Relaxed structures: MgSc2Ru4Al

In MgSc2Ru4Al, one Al atom in 4 was replaced by Si, Ge or Sn. All runs used one cell of 32 atoms, in which the atoms and the lattice relaxed.

MgSc2Ru4Al (P4/mmm), relaxed in HSE06:
{"group": "P4/mmm", "cell": {"a": 4.393, "c": 6.239}, "sites": [["Al", "1c", 0.5, 0.5, 0], ["Mg", "1b", 0, 0, 0.5], ["Ru", "4i", 0, 0.5, 0.2398], ["Sc", "1a", 0, 0, 0], ["Sc", "1d", 0.5, 0.5, 0.5]]}

MgSc2Ru4Al (P4/mmm), relaxed in HSE03:
{"group": "P4/mmm", "cell": {"a": 4.397, "c": 6.243}, "sites": [["Al", "1c", 0.5, 0.5, 0], ["Mg", "1b", 0, 0, 0.5], ["Ru", "4i", 0, 0.5, 0.2398], ["Sc", "1a", 0, 0, 0], ["Sc", "1d", 0.5, 0.5, 0.5]]}

Si substituting for Al in MgSc2Ru4Al (P4/mmm), 1 in 4, relaxed in r2SCAN:
{"group": "I4/mmm", "cell": {"a": 8.794, "c": 12.491}, "sites": [["Al", "2b", 0, 0, 0.5], ["Al", "4c", 0, 0.5, 0], ["Mg", "8f", 0.25, 0.25, 0.25], ["Ru", "16n", 0, 0.2436, 0.1171], ["Ru", "16n", 0, 0.2508, 0.3798], ["Sc", "4d", 0, 0.5, 0.25], ["Sc", "4e", 0, 0, 0.2507], ["Sc", "8h", 0.2485, 0.2485, 0.5], ["Si", "2a", 0, 0, 0]]}

Si substituting for Al in MgSc2Ru4Al (P4/mmm), 1 in 4, relaxed in PBEsol:
{"group": "I4/mmm", "cell": {"a": 8.742, "c": 12.432}, "sites": [["Al", "2b", 0, 0, 0.5], ["Al", "4c", 0, 0.5, 0], ["Mg", "8f", 0.25, 0.25, 0.25], ["Ru", "16n", 0, 0.2436, 0.1171], ["Ru", "16n", 0, 0.2509, 0.3797], ["Sc", "4d", 0, 0.5, 0.25], ["Sc", "4e", 0, 0, 0.251], ["Sc", "8h", 0.2484, 0.2484, 0.5], ["Si", "2a", 0, 0, 0]]}

Si substituting for Al in MgSc2Ru4Al (P4/mmm), 1 in 4, relaxed in HSE06:
{"group": "I4/mmm", "cell": {"a": 8.77, "c": 12.46}, "sites": [["Al", "2a", 0, 0, 0], ["Al", "4c", 0, 0.5, 0], ["Mg", "8f", 0.25, 0.25, 0.25], ["Ru", "16n", 0, 0.2436, 0.3827], ["Ru", "16n", 0, 0.2509, 0.1203], ["Sc", "4d", 0, 0.5, 0.25], ["Sc", "4e", 0, 0, 0.2497], ["Sc", "8h", 0.2491, 0.2491, 0], ["Si", "2b", 0, 0, 0.5]]}

Si substituting for Al in MgSc2Ru4Al (P4/mmm), 1 in 4, relaxed in HSE03:
{"group": "I4/mmm", "cell": {"a": 8.777, "c": 12.466}, "sites": [["Al", "2a", 0, 0, 0], ["Al", "4c", 0, 0.5, 0], ["Mg", "8f", 0.25, 0.25, 0.25], ["Ru", "16n", 0, 0.2437, 0.3827], ["Ru", "16n", 0, 0.2509, 0.1202], ["Sc", "4d", 0, 0.5, 0.25], ["Sc", "4e", 0, 0, 0.2496], ["Sc", "8h", 0.249, 0.249, 0], ["Si", "2b", 0, 0, 0.5]]}

Ge substituting for Al in MgSc2Ru4Al (P4/mmm), 1 in 4, relaxed in r2SCAN:
{"group": "I4/mmm", "cell": {"a": 8.813, "c": 12.499}, "sites": [["Al", "2a", 0, 0, 0], ["Al", "4c", 0, 0.5, 0], ["Ge", "2b", 0, 0, 0.5], ["Mg", "8f", 0.25, 0.25, 0.25], ["Ru", "16n", 0, 0.248, 0.3814], ["Ru", "16n", 0, 0.2506, 0.1202], ["Sc", "4d", 0, 0.5, 0.25], ["Sc", "4e", 0, 0, 0.2497], ["Sc", "8h", 0.2488, 0.2488, 0]]}

Ge substituting for Al in MgSc2Ru4Al (P4/mmm), 1 in 4, relaxed in PBEsol:
{"group": "I4/mmm", "cell": {"a": 8.759, "c": 12.437}, "sites": [["Al", "2a", 0, 0, 0], ["Al", "4c", 0, 0.5, 0], ["Ge", "2b", 0, 0, 0.5], ["Mg", "8f", 0.25, 0.25, 0.25], ["Ru", "16n", 0, 0.2479, 0.3813], ["Ru", "16n", 0, 0.2505, 0.1202], ["Sc", "4d", 0, 0.5, 0.25], ["Sc", "4e", 0, 0, 0.2496], ["Sc", "8h", 0.2489, 0.2489, 0]]}

Ge substituting for Al in MgSc2Ru4Al (P4/mmm), 1 in 4, relaxed in HSE06:
{"group": "I4/mmm", "cell": {"a": 8.789, "c": 12.469}, "sites": [["Al", "2a", 0, 0, 0], ["Al", "4c", 0, 0.5, 0], ["Ge", "2b", 0, 0, 0.5], ["Mg", "8f", 0.25, 0.25, 0.25], ["Ru", "16n", 0, 0.2475, 0.3813], ["Ru", "16n", 0, 0.2508, 0.1202], ["Sc", "4d", 0, 0.5, 0.25], ["Sc", "4e", 0, 0, 0.2498], ["Sc", "8h", 0.249, 0.249, 0]]}

Ge substituting for Al in MgSc2Ru4Al (P4/mmm), 1 in 4, relaxed in HSE03:
{"group": "I4/mmm", "cell": {"a": 8.796, "c": 12.476}, "sites": [["Al", "2b", 0, 0, 0.5], ["Al", "4c", 0, 0.5, 0], ["Ge", "2a", 0, 0, 0], ["Mg", "8f", 0.25, 0.25, 0.25], ["Ru", "16n", 0, 0.2476, 0.1187], ["Ru", "16n", 0, 0.2507, 0.3798], ["Sc", "4d", 0, 0.5, 0.25], ["Sc", "4e", 0, 0, 0.2503], ["Sc", "8h", 0.249, 0.249, 0.5]]}

Sn substituting for Al in MgSc2Ru4Al (P4/mmm), 1 in 4, relaxed in r2SCAN:
{"group": "I4/mmm", "cell": {"a": 8.856, "c": 12.552}, "sites": [["Al", "2a", 0, 0, 0], ["Al", "4c", 0, 0.5, 0], ["Mg", "8f", 0.25, 0.25, 0.25], ["Ru", "16n", 0, 0.2504, 0.1199], ["Ru", "16n", 0, 0.2559, 0.3784], ["Sc", "4d", 0, 0.5, 0.25], ["Sc", "4e", 0, 0, 0.2482], ["Sc", "8h", 0.2482, 0.2482, 0], ["Sn", "2b", 0, 0, 0.5]]}

Sn substituting for Al in MgSc2Ru4Al (P4/mmm), 1 in 4, relaxed in PBEsol:
{"group": "I4/mmm", "cell": {"a": 8.802, "c": 12.485}, "sites": [["Al", "2a", 0, 0, 0], ["Al", "4c", 0, 0.5, 0], ["Mg", "8f", 0.25, 0.25, 0.25], ["Ru", "16n", 0, 0.2504, 0.12], ["Ru", "16n", 0, 0.256, 0.3782], ["Sc", "4d", 0, 0.5, 0.25], ["Sc", "4e", 0, 0, 0.2484], ["Sc", "8h", 0.2485, 0.2485, 0], ["Sn", "2b", 0, 0, 0.5]]}

Sn substituting for Al in MgSc2Ru4Al (P4/mmm), 1 in 4, relaxed in HSE06:
{"group": "I4/mmm", "cell": {"a": 8.833, "c": 12.52}, "sites": [["Al", "2b", 0, 0, 0.5], ["Al", "4c", 0, 0.5, 0], ["Mg", "8f", 0.25, 0.25, 0.25], ["Ru", "16n", 0, 0.2507, 0.3799], ["Ru", "16n", 0, 0.2554, 0.1213], ["Sc", "4d", 0, 0.5, 0.25], ["Sc", "4e", 0, 0, 0.252], ["Sc", "8h", 0.2478, 0.2478, 0.5], ["Sn", "2a", 0, 0, 0]]}

Sn substituting for Al in MgSc2Ru4Al (P4/mmm), 1 in 4, relaxed in HSE03:
{"group": "I4/mmm", "cell": {"a": 8.839, "c": 12.527}, "sites": [["Al", "2a", 0, 0, 0], ["Al", "4c", 0, 0.5, 0], ["Mg", "8f", 0.25, 0.25, 0.25], ["Ru", "16n", 0, 0.2507, 0.1201], ["Ru", "16n", 0, 0.2554, 0.3786], ["Sc", "4d", 0, 0.5, 0.25], ["Sc", "4e", 0, 0, 0.248], ["Sc", "8h", 0.2479, 0.2479, 0], ["Sn", "2b", 0, 0, 0.5]]}
